Monoclinic Ag3InGa2O6 from first principles

This crystal was built from AgInO2 (R-3m) by replacing 66.7% of the In by Ga in an ordered pattern.

Our DFT code relaxed the cell in HSE06, with our DFT code's soft PAW datasets, plane waves to 420 eV, Gaussian smearing of 0.02 eV. A copy was also relaxed with r2SCAN (our DFT code) and the machine-learned potential MACE-MPA-0.

Computing times, on virtual CPUs of a shared AMD EPYC server
Method | k-points | One run
HSE06 (our DFT code) | 6×6×4 | 67 s on 4 CPUs
r2SCAN (our DFT code) | 6×6×4 | 58 s on 1 CPU
OFR2 (VASP) | 6×6×4 | not given
r2SCAN+D4 (our DFT code) | 6×6×4 | 43 s on 1 CPU
RS-DDH (VASP) | 3×3×3 | not given
MACE-MPA-0 | n/a | under 1 s on 1 CPU
One run is the wall time to compute the 12-atom cell from scratch, at fixed geometry with those k-points, plus any analysis of its bands, orbitals and charges, which differs between methods. One run of RS-DDH (VASP) leaves out the run for its permittivity.

Property | Method and value
Band gap (eV) | HSE06 gives 1.85, r2SCAN gives 0.94
Formation energy (eV/atom) | HSE06 gives −1.198, r2SCAN gives −1.348, MACE-MPA-0 gives −1.299
Volume per atom (Å³) | HSE06 gives 12.89, r2SCAN gives 12.82, MACE-MPA-0 gives 13.43
Bulk modulus (GPa) | MACE-MPA-0 gives 122
Harmonic-mean electron mass (m_e) | r2SCAN gives 0.328
Shear modulus (GPa) | MACE-MPA-0 gives 48

In HSE06 the gap is nearly direct in this ordered cell.

At 0 K, HSE06 finds no imaginary vibration at the zone centre. Its HSE06 energy of mixing from AgInO2 and AgGaO2 in the R-3m structure is +15 meV/atom.

The crystal is monoclinic (C2/m). Its primitive cell in extended XYZ format, in Å:
12
Lattice="-4.6389 -2.6782 0.0001 4.6397 -2.6797 0 1.5462 0.8927 6.2219" pbc="T T T"
O -1.547 -2.796 2.09
O 0.104 0.06 2.089
O 1.444 -2.621 2.09
O -3.196 -1.845 4.133
O 3.094 -1.669 4.132
O 0.103 -1.844 4.132
Ag 0 0 0
Ag 1.522 -2.636 0
Ag -1.521 -2.722 0
In -1.546 -0.893 3.111
Ga 0.001 -3.572 3.111
Ga 1.546 -0.893 3.111

In has 6 O at 2.16 Å; Ga has 6 O at 2.01 Å.